Relaxed structures: RuIrO4

Films of RuIrO4 were cut with (100) or (110) faces. Each has the bulk's composition, and bare surfaces. Indices refer to the conventional cell of the ordered crystal (I41md). On the tetragonal axes of the simpler crystal in which Ru and Ir aren't told apart, (100) is of the type {110} and (110) is of the type {100}. The in-plane lattice was held at the bulk's, and all atoms relaxed.

The (100) surface of RuIrO4 (I41md), 9.5 Å film, relaxed in r2SCAN:
36
Lattice="6.3366 0 0 0 6.2745 0 0 0 21.7528" pbc="T T F"
O 0 1.574 6.531
O 0 4.68 6.515
Ru 0 3.137 7.63
O 1.958 3.124 7.668
O 4.379 3.124 7.668
Ir 0 6.261 7.688
O 1.954 6.274 7.693
O 4.382 6.274 7.693
Ru 3.168 1.568 7.799
Ir 3.168 4.692 7.758
O 0 1.585 8.922
O 0 4.68 8.944
O 3.168 1.559 9.659
O 3.168 4.705 9.671
Ru 3.168 0.008 10.876
Ir 0 1.558 10.876
O 1.21 3.134 10.876
Ir 3.168 3.122 10.876
O 5.127 3.134 10.876
Ru 0 4.706 10.876
O 1.221 6.27 10.876
O 5.115 6.27 10.876
O 3.168 1.559 12.094
O 3.168 4.705 12.082
O 0 1.585 12.831
O 0 4.68 12.809
Ru 3.168 1.568 13.954
Ir 3.168 4.692 13.995
Ru 0 3.137 14.123
O 1.958 3.124 14.085
O 4.379 3.124 14.085
Ir 0 6.261 14.065
O 1.954 6.274 14.06
O 4.382 6.274 14.06
O 0 1.574 15.222
O 0 4.68 15.238

The (100) surface of RuIrO4 (I41md), 9.5 Å film, relaxed in PBEsol:
36
Lattice="6.3145 0 0 0 6.2541 0 0 0 21.7528" pbc="T T F"
O 0 4.665 6.528
O 0 1.57 6.552
Ru 0 3.128 7.638
O 1.954 0 7.689
O 4.361 0 7.689
O 1.959 3.112 7.658
O 4.356 3.112 7.658
Ir 0 6.24 7.7
Ru 3.157 1.563 7.801
Ir 3.157 4.676 7.76
O 0 1.582 8.926
O 0 4.661 8.946
O 3.157 1.551 9.66
O 3.157 4.694 9.68
Ru 3.157 0.006 10.876
Ir 0 1.553 10.876
O 1.203 3.125 10.876
Ir 3.157 3.113 10.876
O 5.111 3.125 10.876
Ru 0 4.69 10.876
O 1.214 6.246 10.876
O 5.1 6.246 10.876
O 3.157 1.551 12.092
O 3.157 4.694 12.073
O 0 1.582 12.827
O 0 4.661 12.807
Ru 3.157 1.563 13.952
Ir 3.157 4.676 13.993
O 1.954 0 14.064
O 4.361 0 14.064
Ru 0 3.128 14.114
O 1.959 3.112 14.095
O 4.356 3.112 14.095
Ir 0 6.24 14.053
O 0 1.57 15.201
O 0 4.665 15.225

The (100) surface of RuIrO4 (I41md), 9.5 Å film, relaxed in r2SCAN+rVV10:
36
Lattice="6.3178 0 0 0 6.2679 0 0 0 21.7528" pbc="T T F"
O 0 1.572 6.539
O 0 4.676 6.524
Ru 0 3.134 7.639
O 1.949 -0.001 7.703
O 4.369 -0.001 7.703
O 1.952 3.121 7.679
O 4.366 3.121 7.679
Ir 0 6.254 7.696
Ru 3.159 1.566 7.804
Ir 3.159 4.688 7.764
O 0 1.583 8.927
O 0 4.675 8.948
O 3.159 1.557 9.662
O 3.159 4.7 9.674
Ru 3.159 0.008 10.876
Ir 0 1.556 10.876
O 1.206 3.13 10.876
Ir 3.159 3.119 10.876
O 5.112 3.13 10.876
Ru 0 4.701 10.876
O 1.217 6.263 10.876
O 5.101 6.263 10.876
O 3.159 1.557 12.09
O 3.159 4.7 12.079
O 0 1.583 12.826
O 0 4.675 12.804
Ru 3.159 1.566 13.949
Ir 3.159 4.688 13.988
O 1.949 -0.001 14.05
O 4.369 -0.001 14.05
Ru 0 3.134 14.114
O 1.952 3.121 14.074
O 4.366 3.121 14.074
Ir 0 6.254 14.056
O 0 1.572 15.214
O 0 4.676 15.229

The (110) surface of RuIrO4 (I41md), 11.2 Å film, relaxed in r2SCAN:
30
Lattice="5.4698 -0.0001 0 -1.8708 5.1399 0 0 0 23.6545" pbc="T T F"
O 2.205 0.38 6.4
O 3.976 2.933 6.404
Ru 3.57 1.329 7.332
Ir -0.052 3.853 7.338
O -0.199 2.014 8.179
O 1.63 4.63 8.159
O 2.504 2.064 8.717
O -1.119 4.609 8.762
Ru 0.899 1.283 9.568
Ir 2.694 3.843 9.58
O 4.763 0.49 10.438
O 1.075 3.068 10.449
O 2.018 0.496 10.965
O 3.822 3.061 10.975
Ir 3.626 1.273 11.827
Ru -0.035 3.856 11.827
O -0.23 2.068 12.679
O 1.575 4.636 12.69
O 2.502 2.073 13.216
O -1.155 4.63 13.206
Ir 0.89 1.276 14.074
Ru 2.698 3.854 14.086
O 4.753 0.489 14.938
O 1.044 3.094 14.892
O 1.994 0.546 15.495
O 3.76 3.071 15.476
Ru 3.698 1.239 16.323
Ir -0.032 3.839 16.317
O -0.403 2.169 17.251
O 1.402 4.772 17.254

The (110) surface of RuIrO4 (I41md), 11.2 Å film, relaxed in PBEsol:
30
Lattice="5.4511 0.0005 0 -1.8639 5.1226 0 0 0 23.6545" pbc="T T F"
O 2.226 0.36 6.403
O 3.995 2.903 6.405
Ru 3.568 1.319 7.342
Ir -0.042 3.835 7.342
O -0.188 2.004 8.177
O 1.635 4.606 8.16
O 2.502 2.05 8.737
O -1.113 4.596 8.787
Ru 0.899 1.277 9.574
Ir 2.687 3.829 9.587
O 4.746 0.492 10.439
O 1.07 3.054 10.449
O 2.01 0.491 10.972
O 3.809 3.053 10.983
Ir 3.614 1.269 11.827
Ru -0.035 3.843 11.827
O -0.228 2.062 12.672
O 1.567 4.618 12.682
O 2.497 2.067 13.216
O -1.153 4.611 13.206
Ir 0.886 1.273 14.068
Ru 2.686 3.842 14.08
O 4.728 0.491 14.917
O 1.042 3.088 14.868
O 1.975 0.55 15.494
O 3.741 3.07 15.477
Ru 3.676 1.243 16.312
Ir -0.039 3.833 16.312
O -0.432 2.186 17.25
O 1.371 4.776 17.252

The (110) surface of RuIrO4 (I41md), 11.2 Å film, relaxed in r2SCAN+rVV10:
30
Lattice="5.457 0.0048 0 -1.8618 5.1296 0 0 0 23.6545" pbc="T T F"
O 2.19 0.387 6.414
O 3.96 2.939 6.417
Ru 3.562 1.33 7.34
Ir -0.05 3.847 7.347
O -0.196 2.009 8.182
O 1.632 4.623 8.164
O 2.504 2.059 8.73
O -1.107 4.597 8.777
Ru 0.899 1.282 9.574
Ir 2.692 3.839 9.586
O 4.75 0.495 10.439
O 1.073 3.065 10.448
O 2.012 0.498 10.97
O 3.813 3.061 10.981
Ir 3.619 1.274 11.827
Ru -0.031 3.849 11.827
O -0.225 2.063 12.674
O 1.578 4.628 12.684
O 2.5 2.071 13.215
O -1.146 4.619 13.206
Ir 0.889 1.275 14.069
Ru 2.695 3.85 14.08
O 4.738 0.495 14.925
O 1.039 3.094 14.877
O 1.989 0.547 15.491
O 3.752 3.07 15.472
Ru 3.691 1.24 16.315
Ir -0.027 3.832 16.308
O -0.39 2.159 17.238
O 1.412 4.758 17.241
